Relaxed structures: Ge2SbAuTe5

In Ge2SbAuTe5, one Ge atom in 8 (site 1 of 2) was replaced by Al or Bi. All runs used one cell of 36 atoms, in which the atoms and the lattice relaxed.

Ge2SbAuTe5 (P3m1), relaxed in rVV10:
{"group": "P3m1", "cell": {"a": 4.301, "c": 16.393}, "sites": [["Au", "1a", 0, 0, 0.674], ["Ge", "1b", "1/3", "2/3", 0.1002], ["Ge", "1c", "2/3", "1/3", 0.8842], ["Sb", "1a", 0, 0, 0.3338], ["Te", "1a", 0, 0, 0.9917], ["Te", "1b", "1/3", "2/3", 0.442], ["Te", "1b", "1/3", "2/3", 0.7806], ["Te", "1c", "2/3", "1/3", 0.2038], ["Te", "1c", "2/3", "1/3", 0.5898]]}

Al substituting for Ge (site 1 of 2) in Ge2SbAuTe5 (P3m1), 1 in 8, relaxed in rVV10:
{"group": "P3m1", "cell": {"a": 8.58, "c": 16.49}, "sites": [["Al", "1a", 0, 0, 0.901], ["Au", "1b", "1/3", "2/3", 0.3283], ["Au", "3d", 0.3281, 0.164, 0.3279], ["Ge", "1c", "2/3", "1/3", 0.1189], ["Ge", "3d", 0.1688, 0.3377, 0.1151], ["Ge", "3d", 0.5016, 0.0032, 0.9003], ["Sb", "1b", "1/3", "2/3", 0.6639], ["Sb", "3d", 0.3305, 0.1652, 0.6687], ["Te", "1a", 0, 0, 0.2233], ["Te", "1a", 0, 0, 0.5592], ["Te", "1b", "1/3", "2/3", 0.0085], ["Te", "1c", "2/3", "1/3", 0.4049], ["Te", "1c", "2/3", "1/3", 0.7958], ["Te", "3d", 0.0015, 0.5008, 0.5604], ["Te", "3d", 0.1612, 0.3223, 0.7999], ["Te", "3d", 0.1692, 0.3383, 0.4108], ["Te", "3d", 0.3193, 0.1597, 0.0011], ["Te", "3d", 0.502, 0.0041, 0.2144]]}

Bi substituting for Ge (site 1 of 2) in Ge2SbAuTe5 (P3m1), 1 in 8, relaxed in rVV10:
{"group": "P3m1", "cell": {"a": 8.627, "c": 16.684}, "sites": [["Au", "1b", "1/3", "2/3", 0.3355], ["Au", "3d", 0.33, 0.165, 0.331], ["Bi", "1a", 0, 0, 0.8974], ["Ge", "1c", "2/3", "1/3", 0.1256], ["Ge", "3d", 0.1692, 0.3383, 0.1207], ["Ge", "3d", 0.502, 0.004, 0.9036], ["Sb", "1b", "1/3", "2/3", 0.6545], ["Sb", "3d", 0.3333, 0.1667, 0.6675], ["Te", "1a", 0, 0, 0.2165], ["Te", "1a", 0, 0, 0.5615], ["Te", "1b", "1/3", "2/3", 0.0037], ["Te", "1c", "2/3", "1/3", 0.4051], ["Te", "1c", "2/3", "1/3", 0.7927], ["Te", "3d", 0.0034, 0.5017, 0.2176], ["Te", "3d", 0.1659, 0.3319, 0.4099], ["Te", "3d", 0.1724, 0.3448, 0.7881], ["Te", "3d", 0.345, 0.1725, 0.0072], ["Te", "3d", 0.5022, 0.0043, 0.557]]}
